K3Fe2O4 (Fdd2)

The starting structure is Materials Project mp-18865.

Method
VASP relaxed the atoms and the lattice in PBE+U, with PBE PAW potentials (O, K_sv, Fe_pv), a 520 eV cutoff, Gaussian smearing of 0.05 eV, U = 5.3 eV on Fe d and 4×4×4 k-points along the computed cell's own vectors. r2SCAN was run once at that geometry, with no U, from the same starting spins. The spins are collinear and spin–orbit coupling is left out, so no moment has an orbital part. An atom's moment is the part within a sphere round it, so the atoms' moments needn't add up to the cell's. In a test, such moments on V to Ni lay typically 0.2 to 0.4 μB from measured ordered moments. In a test, a search of spin orders like the one below ended with antiparallel spins for three in four known antiferromagnets, and with parallel ones for seven in eight ferromagnets.

Computing times, on virtual CPUs of a shared Intel Xeon server
Method | k-points | Work | Runs | Total CPU time
PBE+U (VASP) | 4×4×4 | 1 cell of 18 atoms, relaxed | 23 | 18 h
r2SCAN (VASP) | 4×4×4 | 1 cell of 18 atoms, fixed geometry | 1 | 2.2 h
A total includes any relaxation, mostly from another method's geometry, and further runs for band edges, spin states, other properties or references, whose cells and meshes can differ.

The PBE+U formation energy is against the pure elements, each relaxed by the same method but with no U on Fe. It includes the fitted corrections of Wang et al. (2021) that the Materials Project uses: −0.687 eV for each O and −2.256 eV for each Fe. In a test on known compounds, such values lay typically 0.05 eV per atom from measured enthalpies, and over 0.18 in one case of ten. It doesn't show whether the crystal is stable against other compounds.

Results
Net spin moment of the 18-atom cell: PBE+U gives 0.00 μB, r2SCAN gives 0.00 μB
Formation energy: PBE+U gives −1.635 eV/atom
Volume: PBE+U gives 16.79 Å³ per atom

In PBE+U the state given has antiparallel spins that cancel, and a gap at the computed k-points. Its spins started with sizes of 5 μB on Fe. The crystal was first relaxed from a start with parallel spins, and two other patterns of signs were then tried at that geometry. The lower lay 12 meV per atom of Fe below the first state, so it was relaxed in its turn and was taken further. The first had parallel spins, with a net moment of 18.00 μB for this cell. An order that wasn't tried may lie lower. While the symmetry was kept, the lowest of these states had partly filled d levels and no gap. So it was relaxed again with no symmetry, which lets the d orbitals fill otherwise. That lowered it by 49 meV per atom, and gave the structure and values here. The orders weren't compared again. Any distortions of under 0.02 Å were then averaged out. The crystal started in the space group Fddd and ended in Fdd2. That change may belong to this one state at 0 K, and need not be seen in a sample.

Structure
The crystal is orthorhombic (Fdd2). Its 18-atom cell in fractional coordinates:
a, b, c = 6.12, 6.556, 9.053 Å; α, β, γ = 80.92°, 109.76°, 117.83°
O 0.8647 0.7394 0.2498
O 0.3341 0.6368 0.9967
O 0.0497 0.1368 0.4967
O 0.4491 0.867 0.4967
O 0.6647 0.367 0.9967
O 0.3872 0.2644 0.2498
O 0.8747 0.2394 0.7498
O 0.8772 0.7644 0.7498
K 0.3928 0.0019 0.7835
K 0.7538 0.5019 0.5056
K 0.3612 0.5019 0.7202
K 0.1428 0.5019 0.2835
K 0.0038 0.0019 0.0056
K 0.6112 0.0019 0.2202
Fe 0.9447 0.5019 0.8873
Fe 0.1947 0.0019 0.3873
Fe 0.8108 0.0019 0.6194
Fe 0.5608 0.5019 0.1194

Spin moments in μB, in the same order of atoms:
PBE+U: 0.12 0.15 −0.15 −0.15 0.15 0.12 −0.12 −0.12 0.00 0.00 0.00 0.00 0.00 0.00 3.67 −3.67 −4.15 4.15
r2SCAN: 0.11 0.23 −0.23 −0.23 0.23 0.11 −0.11 −0.11 0.00 0.00 0.00 0.00 0.00 0.00 3.53 −3.53 −3.88 3.88